Crystal record: HfZrGe2Sb2 (Imma)

This crystal was derived from HfGeSb (P4/nmm) by replacing 50% of the Hf by Zr in an ordered pattern.

How was it computed?
Structure relaxed by r2SCAN in our DFT code. Relaxed separately: PBEsol (our DFT code) and the machine-learned potential PET-OMAD-S.

Computing times, on virtual CPUs of a shared AMD EPYC server
Method | k-points | One run
r2SCAN (our DFT code) | 6×6×6 | 2.2 min on 1 CPU
PBEsol (our DFT code) | 6×6×6 | 82 s on 1 CPU
mBEEF (VASP) | 6×6×6 | not given
r2SCAN+SOC (our DFT code) | 6×6×6 | 83 s on 4 CPUs
HSE06 (our DFT code) | 6×6×6 | 85 s on 12 CPUs
PET-OMAD-S | n/a | under 1 s on 1 CPU
One run is the wall time to compute the 12-atom cell from scratch, at fixed geometry with those k-points, plus any analysis of its bands, orbitals and charges, which differs between methods.

The density of states is a broadened average over interpolated bands, and can be 20% or more from the value at the Fermi level itself.

Where are the atoms?
The crystal is orthorhombic (Imma). Its primitive cell in extended XYZ format, in Å:
12
Lattice="-3.8113 3.8113 0 -3.8114 -3.8114 0 3.8113 0.0001 8.6517" pbc="T T T"
Ge -0.007 0.007 0
Ge -3.804 -0.007 0
Ge -1.913 -1.899 0
Ge -1.899 1.899 0
Sb 1.906 0 5.294
Sb -1.906 0 5.297
Sb -3.811 -1.906 3.358
Sb -3.811 1.906 3.354
Zr -5.717 0 2.158
Zr 0 1.906 6.494
Hf -1.906 0 2.156
Hf 0 -1.906 6.495

What does the calculation predict?
Formation energy (eV/atom): r2SCAN gives −0.586, PBEsol gives −0.624, PET-OMAD-S gives −0.625
Volume per atom (Å³): r2SCAN gives 20.95, PBEsol gives 20.38, PET-OMAD-S gives 20.39
Bulk modulus (GPa): PBEsol gives 110, PET-OMAD-S gives 102
Density of states within 0.4 eV of E_F (states/eV per atom): r2SCAN gives 0.32, PBEsol gives 0.34
Shear modulus (GPa): PBEsol gives 80, PET-OMAD-S gives 71
Debye temperature from elasticity (K): PBEsol gives 360, PET-OMAD-S gives 339

It has no band gap in r2SCAN. It has none in HSE06 either.

What is known of its stability?
At 0 K, r2SCAN finds no imaginary vibration at the zone centre.